Relaxed structures: LiMn2Se4

In LiMn2Se4, every Se atom was replaced by S or Te. Each began in the structure of LiMn2Se4, and the atoms and the lattice relaxed within its symmetry.

LiMn2S4 (Fd-3m), spin-polarized, relaxed in PBE (VASP):
{"group": "Fd-3m", "origin": 2, "cell": {"a": 9.842}, "sites": [["Li", "8a", 0.125, 0.125, 0.125], ["Mn", "16d", 0, 0, 0.5], ["S", "32e", 0.0123, 0.0123, 0.7377]]}

LiMn2S4 (I41/amd), held on the lattice of LiMn2Se4, spin-polarized, relaxed in PBE (VASP):
{"group": "I4_1/amd", "origin": 2, "cell": {"a": 7.479, "c": 10.575}, "sites": [["Li", "4b", 0, 0.25, 0.375], ["Mn", "8c", 0, 0, 0], ["S", "16h", 0, 0.0322, 0.766]]}
